Relaxed structures: In2Ge2O7

Films of In2Ge2O7 with (110) faces were cut to different thicknesses. Each has the bulk's composition, and bare surfaces. The in-plane lattice was held at the bulk's, and all atoms relaxed.

The (110) surface of In2Ge2O7 (C2/m), 5.3 Å film, relaxed in PBE (GPAW):
11
Lattice="5.0256 0.0056 0 -0.7289 5.5693 0 0 0 17.3597" pbc="T T F"
O 3.523 3.556 6.434
O 1.542 1.111 6.46
In -0.146 4.965 7.189
Ge 2.422 2.434 7.31
O 1.233 3.578 8.085
O 3.25 1.658 8.68
O -0.488 5.303 9.275
Ge 4.078 0.882 10.05
In 0.891 3.915 10.171
O -0.068 2.2 10.899
O 2.248 5.33 10.926
